Crystal record: NaAgIBr (R3m)

NaAgIBr was built from NaAgClBr (R3m; itself made from NaCl by substitution) by replacing Cl by I.

Method
We optimised the atoms and lattice with plane-wave PBEsol in VASP, keeping the symmetry. We then ran the hybrid HSE06@PBE (GPAW) on the result. For comparison we relaxed it with the machine-learned potential PET-MAD-S 1.6 and rSCAN (GPAW).

Computing times, on virtual CPUs of a shared server
Method | k-points | One run
PBEsol (VASP) | 9×9×9 | not given
rSCAN (GPAW) | 9×9×9 | 3.3 min on 8 CPUs
HSE06@PBE (GPAW) | 5×5×5 | 8.1 min on 2 CPUs
PET-MAD-S 1.6 | n/a | under 1 s on 1 CPU
One run is the wall time to compute the 4-atom cell from scratch, at fixed geometry with those k-points, plus any analysis of its bands, orbitals and charges, which differs between methods.

A machine-learned potential finds that this structure, once disturbed, distorts and gains at least 48 meV per atom. Spin-orbit coupling is left out of the properties listed below, though the crystal holds I. The formation energy's elemental references include the Br2 molecule and the I2 molecule.

Structure
The crystal is trigonal, R3m (No. 160, hexagonal axes), with a = 4.295 Å, c = 20.405 Å. Its sites are Na 3a (0, 0, 0.0088); I 3a (0, 0, 0.2405); Br 3a (0, 0, 0.7519); Ag 3a (0, 0, 0.4987). Na has 3 Br at 2.93 and 3 I at 3.23 Å; Ag has 3 Br at 2.97 and 3 I at 2.92 Å.

Properties
Property | Method and value
Band gap (eV) | PBEsol gives 1.83, HSE06@PBE gives 3.05, rSCAN gives 2.50
Formation energy (eV/atom) | PBEsol gives −0.926, PET-MAD-S 1.6 gives −1.102, rSCAN gives −1.079
Volume per atom (Å³) | PBEsol gives 27.17, PET-MAD-S 1.6 gives 28.10, rSCAN gives 28.30
Mean static permittivity | PBEsol gives 10.4
Bulk modulus (GPa) | PET-MAD-S 1.6 gives 27
Harmonic-mean electron mass (m_e) | PBEsol gives 0.232, rSCAN gives 0.268
Harmonic-mean hole mass (m_e) | PBEsol gives 0.78, rSCAN gives 0.88

In PBEsol the gap is indirect; the valence edge is mainly I p and Ag d.

Stability
At 0 K, PBEsol finds no imaginary vibration at the zone centre.